Relaxed structures: Nb4W3Mo2

Films of Nb4W3Mo2 with (10-10) faces were cut to different thicknesses. Each has the bulk's composition, and bare surfaces. Indices refer to the conventional cell of the ordered crystal (P-3m1). The in-plane lattice was held at the bulk's, and all atoms relaxed.

The (10-10) surface of Nb4W3Mo2 (P-3m1), 3.9 Å film, relaxed in r2SCAN:
9
Lattice="4.5398 0 0 0 8.4012 0 0 0 15.6041" pbc="T T F"
Nb 0 0.99 6.57
W 0 3.898 6.684
Mo 0 6.651 6.739
W 2.27 0 7.802
Nb 2.27 2.79 7.806
Nb 2.27 5.611 7.798
Mo 0 1.75 8.865
W 0 4.503 8.92
Nb 0 7.411 9.034

The (10-10) surface of Nb4W3Mo2 (P-3m1), 3.9 Å film, relaxed in PBEsol:
9
Lattice="4.5102 0 0 0 8.3377 0 0 0 15.6041" pbc="T T F"
Nb 0 0.974 6.578
W 0 3.853 6.686
Mo 0 6.59 6.746
W 2.255 0 7.802
Nb 2.255 2.77 7.81
Nb 2.255 5.568 7.794
Mo 0 1.748 8.858
W 0 4.485 8.918
Nb 0 7.364 9.026

The (10-10) surface of Nb4W3Mo2 (P-3m1), 7.8 Å film, relaxed in r2SCAN:
18
Lattice="4.5398 0 0 0 8.4012 0 0 0 19.5103" pbc="T T F"
Nb 0 0.994 6.598
W 0 3.887 6.697
Mo 0 6.565 6.65
W 2.27 0.006 7.771
Nb 2.27 2.78 7.754
Nb 2.27 5.643 7.756
Mo 0 1.876 9.083
W 0 4.613 9.1
Nb 0 7.459 9.094
Nb 2.27 0.942 10.416
W 2.27 3.789 10.411
Mo 2.27 6.525 10.427
W 0 8.395 11.74
Nb 0 2.758 11.754
Nb 0 5.621 11.757
W 2.27 4.514 12.813
Mo 2.27 1.836 12.86
Nb 2.27 7.407 12.912

The (10-10) surface of Nb4W3Mo2 (P-3m1), 7.8 Å film, relaxed in PBEsol:
18
Lattice="4.5102 0 0 0 8.3377 0 0 0 19.5103" pbc="T T F"
Nb 0 0.983 6.622
W 0 3.847 6.708
Mo 0 6.508 6.679
W 2.255 0.008 7.787
Nb 2.255 2.763 7.767
Nb 2.255 5.597 7.767
Mo 0 1.862 9.091
W 0 4.584 9.108
Nb 0 7.405 9.104
Nb 2.255 0.932 10.406
W 2.255 3.754 10.402
Mo 2.255 6.475 10.419
Nb 0 2.741 11.743
Nb 0 5.574 11.743
W 0 8.33 11.723
Mo 2.255 1.83 12.832
W 2.255 4.49 12.802
Nb 2.255 7.355 12.889

The (10-10) surface of Nb4W3Mo2 (P-3m1), 11.7 Å film, relaxed in r2SCAN:
27
Lattice="4.5398 0 0 0 8.4012 0 0 0 23.4164" pbc="T T F"
Nb 0 0.997 6.595
Mo 0 6.532 6.634
W 0 3.877 6.683
W 2.27 0.007 7.75
Nb 2.27 5.633 7.719
Nb 2.27 2.782 7.754
Mo 0 1.874 9.066
W 0 4.609 9.087
Nb 0 7.454 9.071
Nb 2.27 0.926 10.392
W 2.27 3.799 10.401
Mo 2.27 6.492 10.396
W 0 0 11.708
Nb 0 2.762 11.692
Nb 0 5.639 11.725
Mo 2.27 1.909 13.02
W 2.27 4.602 13.015
Nb 2.27 7.475 13.024
Nb 0 0.948 14.346
W 0 3.792 14.33
Mo 0 6.527 14.351
Nb 2.27 2.768 15.698
Nb 2.27 5.619 15.663
W 2.27 8.395 15.667
W 0 4.524 16.733
Mo 0 1.869 16.782
Nb 0 7.404 16.822

The (10-10) surface of Nb4W3Mo2 (P-3m1), 11.7 Å film, relaxed in PBEsol:
27
Lattice="4.5102 0 0 0 8.3377 0 0 0 23.4164" pbc="T T F"
Nb 0 0.988 6.629
W 0 3.842 6.709
Mo 0 6.488 6.675
Nb 2.255 5.587 7.747
W 2.255 0.008 7.782
Nb 2.255 2.764 7.777
Mo 0 1.861 9.086
W 0 4.583 9.108
Nb 0 7.403 9.095
Nb 2.255 0.922 10.4
W 2.255 3.764 10.407
Mo 2.255 6.448 10.406
W 0 0 11.708
Nb 0 2.745 11.692
Nb 0 5.593 11.724
Mo 2.255 1.89 13.011
W 2.255 4.574 13.009
Nb 2.255 7.416 13.016
Nb 0 0.935 14.321
W 0 3.754 14.309
Mo 0 6.477 14.33
Nb 2.255 5.573 15.639
W 2.255 8.33 15.635
Nb 2.255 2.75 15.67
Mo 0 1.849 16.741
W 0 4.496 16.708
Nb 0 7.349 16.787

The (10-10) surface of Nb4W3Mo2 (P-3m1), 15.6 Å film, relaxed in r2SCAN:
36
Lattice="4.5398 0 0 0 8.4012 0 0 0 27.3226" pbc="T T F"
Nb 0 0.995 6.574
Mo 0 6.538 6.615
W 0 3.88 6.664
W 2.27 0.009 7.744
Nb 2.27 2.787 7.743
Nb 2.27 5.632 7.725
Mo 0 1.876 9.045
W 0 4.61 9.069
Nb 0 7.456 9.053
Nb 2.27 0.928 10.381
W 2.27 3.789 10.379
Mo 2.27 6.494 10.378
Nb 0 2.771 11.688
Nb 0 5.627 11.703
W 0 8.397 11.69
Mo 2.27 1.898 13.007
W 2.27 4.602 13.006
Nb 2.27 7.468 13.008
Nb 0 0.933 14.314
W 0 3.799 14.316
Mo 0 6.503 14.316
W 2.27 0.004 15.633
Nb 2.27 2.774 15.62
Nb 2.27 5.63 15.634
Mo 0 1.907 16.945
W 0 4.612 16.944
Nb 0 7.474 16.942
Nb 2.27 0.945 18.27
W 2.27 3.791 18.254
Mo 2.27 6.525 18.277
Nb 0 2.769 19.598
Nb 0 5.614 19.58
W 0 8.392 19.579
Mo 2.27 1.864 20.708
W 2.27 4.522 20.659
Nb 2.27 7.406 20.749

The (10-10) surface of Nb4W3Mo2 (P-3m1), 15.6 Å film, relaxed in PBEsol:
36
Lattice="4.5102 0 0 0 8.3377 0 0 0 27.3226" pbc="T T F"
Nb 0 0.984 6.621
W 0 3.841 6.703
Mo 0 6.491 6.669
W 2.255 0.009 7.787
Nb 2.255 2.767 7.779
Nb 2.255 5.585 7.762
Mo 0 1.861 9.079
W 0 4.583 9.103
Nb 0 7.403 9.09
Nb 2.255 0.922 10.402
W 2.255 3.754 10.399
Mo 2.255 6.449 10.401
Nb 0 2.753 11.701
Nb 0 5.581 11.716
W 0 8.334 11.704
Mo 2.255 1.881 13.012
W 2.255 4.575 13.012
Nb 2.255 7.412 13.013
Nb 0 0.925 14.31
W 0 3.763 14.311
Mo 0 6.457 14.311
W 2.255 0.004 15.619
Nb 2.255 2.756 15.607
Nb 2.255 5.585 15.621
Mo 0 1.889 16.922
W 0 4.583 16.923
Nb 0 7.416 16.921
Nb 2.255 0.935 18.232
W 2.255 3.755 18.219
Mo 2.255 6.476 18.243
Nb 0 5.571 19.543
W 0 8.328 19.535
Nb 0 2.752 19.561
W 2.255 4.497 20.619
Mo 2.255 1.847 20.653
Nb 2.255 7.354 20.701
